Relaxed structures: CaN2

The outermost plane of Ca on both faces of a (100) film of CaN2 was replaced by Mg, Sr or Ba. The film has 15 atoms in its cell. They relaxed, at the in-plane lattice that an earlier step gave it.

A (100) film of CaN2, about 9 Å thick, relaxed in PBE (Quantum ESPRESSO):
15
Lattice="5.9646 0 0 0 3.6142 0 0 0 20.2304" pbc="T T F"
N 0.602 1.807 6.408
N 5.362 1.807 6.408
Ca 2.982 1.807 6.805
Ca 0 0 8.241
N 2.327 0 8.3
N 3.638 0 8.3
N 0.616 1.807 10.115
Ca 2.982 1.807 10.115
N 5.348 1.807 10.115
N 2.327 0 11.931
N 3.638 0 11.931
Ca 0 0 11.989
Ca 2.982 1.807 13.426
N 0.602 1.807 13.823
N 5.362 1.807 13.823

A (100) film of CaN2, about 9 Å thick, with Mg for the outermost Ca, relaxed in PBE (Quantum ESPRESSO):
15
Lattice="5.9646 0 0 0 3.6142 0 0 0 20.4106" pbc="T T F"
N 0.595 1.807 6.487
N 5.37 1.807 6.487
Mg 2.982 1.807 7.248
N 2.287 0 8.27
N 3.678 0 8.27
Ca 0 0 8.38
N 0.622 1.807 10.205
Ca 2.982 1.807 10.205
N 5.342 1.807 10.205
Ca 0 0 12.031
N 2.287 0 12.14
N 3.678 0 12.14
Mg 2.982 1.807 13.162
N 0.595 1.807 13.923
N 5.37 1.807 13.923

A (100) film of CaN2, about 9 Å thick, with Sr for the outermost Ca, relaxed in PBE (Quantum ESPRESSO):
15
Lattice="5.9646 0 0 0 3.6142 0 0 0 20.4106" pbc="T T F"
N 0.6 1.807 6.445
N 5.365 1.807 6.445
Sr 2.982 1.807 6.705
Ca 0 0 8.33
N 2.333 0 8.415
N 3.632 0 8.415
N 0.618 1.807 10.205
Ca 2.982 1.807 10.205
N 5.346 1.807 10.205
N 2.333 0 11.996
N 3.632 0 11.996
Ca 0 0 12.081
Sr 2.982 1.807 13.706
N 0.6 1.807 13.965
N 5.365 1.807 13.965

A (100) film of CaN2, about 9 Å thick, with Ba for the outermost Ca, relaxed in PBE (Quantum ESPRESSO):
15
Lattice="5.9646 0 0 0 3.6142 0 0 0 20.4106" pbc="T T F"
Ba 2.982 1.807 6.412
N 0.594 1.807 6.523
N 5.371 1.807 6.523
Ca 0 0 8.393
N 2.345 0 8.398
N 3.619 0 8.398
N 0.628 1.807 10.205
Ca 2.982 1.807 10.205
N 5.336 1.807 10.205
Ca 0 0 12.018
N 2.345 0 12.012
N 3.619 0 12.012
N 0.594 1.807 13.887
N 5.371 1.807 13.887
Ba 2.982 1.807 13.998
